Ba2CdWO6 (I4/m)

Ba2CdWO6 was modelled from Ba2CaWO6 (I4/m) by replacing Ca by Cd.

How was it computed?
Structure relaxed by r2SCAN in the program VASP. Also run on that structure: the hybrid HSE06 (VASP). Relaxed separately: PBEsol (VASP).

Computing times, on virtual CPUs of a shared Intel Xeon server
Method | k-points | One run
r2SCAN (VASP) | 6×6×6 | 3.4 min on 2 CPUs
PBEsol (VASP) | 6×6×6 | 3.5 min on 1 CPU
LAK (VASP) | 6×6×6 | 8.5 min on 1 CPU
MS-PBEl (VASP) | 6×6×6 | 3.4 min on 2 CPUs
HSE06 (VASP) | 4×4×4 | 24 min on 16 CPUs
RS-DDH (VASP) | 4×4×4 | 21 min on 16 CPUs
HSE06+BSE (VASP) | 6×6×6 | 32 min on 16 CPUs
One run is the wall time to compute the 10-atom cell from scratch, at fixed geometry with those k-points, plus any analysis of its bands, orbitals and charges, which differs between methods. One run of RS-DDH (VASP) leaves out the run for its permittivity. The time of a method with +BSE in its name includes its semilocal bands and screening, but not the run whose gap it borrows.

Spin-orbit coupling is left out of the properties listed below, though the crystal holds W. The thermal expansion is from quasi-harmonic theory to first order, for the perfect crystal. Against 74 measured crystals, r2SCAN's mean coefficient was typically 10% off, and one time in ten 30% or more. PBEsol's was no worse, at 9% and 21%. The phonons were computed in supercells, with k-meshes of their own. The learned potential's expansion is only a rough guide: typically 10% off PBEsol's, and at times a third or more.

Where are the atoms?
data_Ba2CdWO6
_symmetry_space_group_name_H-M 'I4/m'
_symmetry_Int_Tables_number 87
_cell_length_a 5.905
_cell_length_b 5.905
_cell_length_c 8.431
_cell_angle_alpha 90
_cell_angle_beta 90
_cell_angle_gamma 90
loop_
_atom_site_label
_atom_site_fract_x
_atom_site_fract_y
_atom_site_fract_z
O1 0 0 0.2711
O2 0.2408 0.3013 0
Cd1 0 0 0
Ba1 0 0.5 0.25
W1 0 0 0.5

What does the calculation predict?
Property | Method and value
Band gap (eV) | r2SCAN gives 3.59, HSE06 gives 4.61, PBEsol gives 3.18
Formation energy (eV/atom) | r2SCAN gives −2.666, PBEsol gives −2.492
Volume per atom (Å³) | r2SCAN gives 14.70, PBEsol gives 14.43
Mean linear thermal expansion coefficient at 300 K (10⁻⁶/K) | r2SCAN gives 9.98, PBEsol gives 10.79

In r2SCAN the gap is indirect; the valence edge is mainly O p; the conduction edge is mainly W d. Excitons were added by the Bethe-Salpeter equation (HSE06+BSE, in VASP), on PBEsol bands moved rigidly to the gap of HSE06. In tests, such excitons' binding energies lay up to 35% above those of published calculations. The ions are held still. In a polar crystal their screening weakens the real binding, at times severalfold if it is well under 1 eV. The equation's k-mesh and limited bands can put its refractive index 5% off, or 10% near the absorption edge. HSE06's gap is often 1 to 3 eV too narrow in a wide-gap crystal, and about 1 eV in a thin film, which puts the excitons too low by as much, and an index up to 15% too high. In HSE06+BSE, the lowest direct exciton's binding energy is 1.02 eV, the lowest bright exciton's energy is 4.12 eV and the mean refractive index at 589 nm is 2.24. The binding energy counts from the smallest direct gap, and that exciton is dark or weak.

What is known of its stability?
At 0 K, r2SCAN finds no imaginary vibration at the zone centre.